Relaxed structures: NaBiF6

In NaBiF6, one Na atom in 4 was replaced by Li, Mg or Ba. All runs used one cell of 32 atoms, in which the atoms and the lattice relaxed.

NaBiF6 (R-3), relaxed in r2SCAN+D3(BJ):
{"group": "R-3", "cell": {"a": 5.205, "c": 15.346}, "sites": [["Bi", "3b", 0, 0, 0.5], ["F", "18f", 0.0017, 0.6888, 0.5763], ["Na", "3a", 0, 0, 0]]}

Li substituting for Na in NaBiF6 (R-3), 1 in 4, relaxed in r2SCAN:
{"group": "R-3", "cell": {"a": 10.54, "c": 15.018}, "sites": [["Bi", "3b", 0, 0, 0.5], ["Bi", "9d", 0, 0.5, 0.5], ["F", "18f", 0.0011, 0.8465, 0.5782], ["F", "18f", 0.0017, 0.3227, 0.2352], ["F", "18f", 0.0145, 0.182, 0.7534], ["F", "18f", 0.0293, 0.8549, 0.9171], ["Li", "3a", 0, 0, 0], ["Na", "9e", 0, 0.5, 0]]}

Li substituting for Na in NaBiF6 (R-3), 1 in 4, relaxed in PBEsol:
{"group": "R-3", "cell": {"a": 11.148, "c": 14.866}, "sites": [["Bi", "3b", 0, 0, 0.5], ["Bi", "9d", 0, 0.5, 0.5], ["F", "18f", 0.0027, 0.3089, 0.232], ["F", "18f", 0.0117, 0.1525, 0.4215], ["F", "18f", 0.0199, 0.1997, 0.749], ["F", "18f", 0.0475, 0.8726, 0.917], ["Li", "3a", 0, 0, 0], ["Na", "9e", 0, 0.5, 0]]}

Li substituting for Na in NaBiF6 (R-3), 1 in 4, relaxed in r2SCAN+D3(BJ):
{"group": "R-3", "cell": {"a": 10.344, "c": 14.995}, "sites": [["Bi", "3b", 0, 0, 0.5], ["Bi", "9d", 0, 0.5, 0.5], ["F", "18f", 0.0017, 0.3279, 0.236], ["F", "18f", 0.0056, 0.8462, 0.5785], ["F", "18f", 0.0135, 0.1764, 0.7539], ["F", "18f", 0.0237, 0.8497, 0.9174], ["Li", "3a", 0, 0, 0], ["Na", "9e", 0, 0.5, 0]]}

Mg substituting for Na in NaBiF6 (R-3), 1 in 4, spin-polarized, relaxed in r2SCAN:
{"group": "R-3", "cell": {"a": 10.564, "c": 15.019}, "sites": [["Bi", "3b", 0, 0, 0.5], ["Bi", "9d", 0, 0.5, 0.5], ["F", "18f", 0.0013, 0.8467, 0.5782], ["F", "18f", 0.004, 0.325, 0.2351], ["F", "18f", 0.0136, 0.1803, 0.7524], ["F", "18f", 0.0292, 0.8616, 0.9218], ["Mg", "3a", 0, 0, 0], ["Na", "9e", 0, 0.5, 0]]}

Mg substituting for Na in NaBiF6 (R-3), 1 in 4, spin-polarized, relaxed in PBEsol:
{"group": "R-3", "cell": {"a": 11.093, "c": 14.879}, "sites": [["Bi", "3b", 0, 0, 0.5], ["Bi", "9d", 0, 0.5, 0.5], ["F", "18f", 0.0071, 0.3128, 0.2303], ["F", "18f", 0.0091, 0.1521, 0.4213], ["F", "18f", 0.0198, 0.1973, 0.7472], ["F", "18f", 0.0472, 0.8799, 0.9216], ["Mg", "3a", 0, 0, 0], ["Na", "9e", 0, 0.5, 0]]}

Mg substituting for Na in NaBiF6 (R-3), 1 in 4, spin-polarized, relaxed in r2SCAN+D3(BJ):
{"group": "R-3", "cell": {"a": 10.369, "c": 15.028}, "sites": [["Bi", "3b", 0, 0, 0.5], ["Bi", "9d", 0, 0.5, 0.5], ["F", "18f", 0.0032, 0.3298, 0.2365], ["F", "18f", 0.0052, 0.8461, 0.5783], ["F", "18f", 0.012, 0.1747, 0.7534], ["F", "18f", 0.0227, 0.8552, 0.9218], ["Mg", "3a", 0, 0, 0], ["Na", "9e", 0, 0.5, 0]]}

Ba substituting for Na in NaBiF6 (R-3), 1 in 4, spin-polarized, relaxed in r2SCAN:
{"group": "R-3", "cell": {"a": 10.675, "c": 16.233}, "sites": [["Ba", "3a", 0, 0, 0], ["Bi", "3b", 0, 0, 0.5], ["Bi", "9d", 0, 0.5, 0.5], ["F", "18f", 0.0057, 0.1897, 0.7584], ["F", "18f", 0.0128, 0.1825, 0.1106], ["F", "18f", 0.0198, 0.3794, 0.5919], ["F", "18f", 0.0254, 0.164, 0.4281], ["Na", "9e", 0, 0.5, 0]]}

Ba substituting for Na in NaBiF6 (R-3), 1 in 4, spin-polarized, relaxed in PBEsol:
{"group": "R-3", "cell": {"a": 11.237, "c": 15.971}, "sites": [["Ba", "3a", 0, 0, 0], ["Bi", "3b", 0, 0, 0.5], ["Bi", "9d", 0, 0.5, 0.5], ["F", "18f", 0.0024, 0.8313, 0.8927], ["F", "18f", 0.0049, 0.3747, 0.5913], ["F", "18f", 0.0055, 0.2004, 0.7603], ["F", "18f", 0.035, 0.1605, 0.4268], ["Na", "9e", 0, 0.5, 0]]}

Ba substituting for Na in NaBiF6 (R-3), 1 in 4, spin-polarized, relaxed in r2SCAN+D3(BJ):
{"group": "R-3", "cell": {"a": 10.506, "c": 16.191}, "sites": [["Ba", "3a", 0, 0, 0], ["Bi", "3b", 0, 0, 0.5], ["Bi", "9d", 0, 0.5, 0.5], ["F", "18f", 0.005, 0.1842, 0.7584], ["F", "18f", 0.0171, 0.1879, 0.1099], ["F", "18f", 0.0204, 0.1644, 0.4281], ["F", "18f", 0.022, 0.3793, 0.5927], ["Na", "9e", 0, 0.5, 0]]}
